Relaxed structures: Fe2PtNi

In Fe2PtNi, every Fe atom was replaced by Ru or W. Each began in the structure of Fe2PtNi, and the atoms and the lattice relaxed within its symmetry.

Ru2PtNi (C2/m), relaxed in PBE (VASP):
{"group": "C2/m", "cell": {"a": 8.909, "b": 2.693, "c": 4.605, "beta": 100.33}, "sites": [["Ni", "2b", 0, 0.5, 0], ["Pt", "2c", 0, 0, 0.5], ["Ru", "4i", 0.2473, 0, 0.2384]]}

Ru2PtNi (C2/m), held on the lattice of Fe2PtNi, relaxed in PBE (VASP):
{"group": "C2/m", "cell": {"a": 8.692, "b": 2.675, "c": 4.469, "beta": 100.87}, "sites": [["Ni", "2b", 0, 0.5, 0], ["Pt", "2c", 0, 0, 0.5], ["Ru", "4i", 0.2462, 0, 0.2392]]}
